Ni5Ag2 (C2/m)

The starting structure is that of Ni (Fm-3m), with 2/7 of the Ni replaced by Ag in one ordered arrangement.

Method
The geometry is from PBE (VASP, 450 eV cutoff) under symmetry constraints. Values from the machine-learned potential PET-OMat-S follow a separate relaxation.

Computing times, on virtual CPUs of a shared server
Method | k-points | One run
PBE (VASP) | 14×14×6 | 4.1 min on 16 CPUs
PET-OMat-S | n/a | under 1 s on 1 CPU
One run is the wall time to compute the 7-atom cell from scratch, at fixed geometry with those k-points, plus any analysis of its bands, orbitals and charges, which differs between methods.

The density of states is a broadened average over interpolated bands, and can be 20% or more from the value at the Fermi level itself. The spins were started parallel, and another order may lie lower.

Structure
data_Ni5Ag2
_symmetry_space_group_name_H-M 'C2/m'
_symmetry_Int_Tables_number 12
_cell_length_a 10.671
_cell_length_b 2.676
_cell_length_c 6.594
_cell_angle_alpha 90
_cell_angle_beta 106.76
_cell_angle_gamma 90
loop_
_atom_site_label
_atom_site_fract_x
_atom_site_fract_y
_atom_site_fract_z
Ni1 0.2002 0 0.6197
Ni2 0.3417 0 0.1014
Ni3 0 0.5 0.5
Ag1 0.079 0 0.2042

Stability
At 0 K, PET-OMat-S finds no imaginary vibration in a supercell of 56 atoms. In PBE it is unstable against its elements.

Properties
Property | PBE | PET-OMat-S
Formation energy (eV/atom) | 0.195 | 0.195
Spin moment per atom (μB) | 0.39 | n/a
Volume per atom (Å³) | 12.88 | 12.74
Bulk modulus (GPa) | n/a | 153
Density of states at E_F (states/eV per atom) | 1.42 | n/a

It has no band gap in PBE, and the states at the Fermi level are mainly Ni d.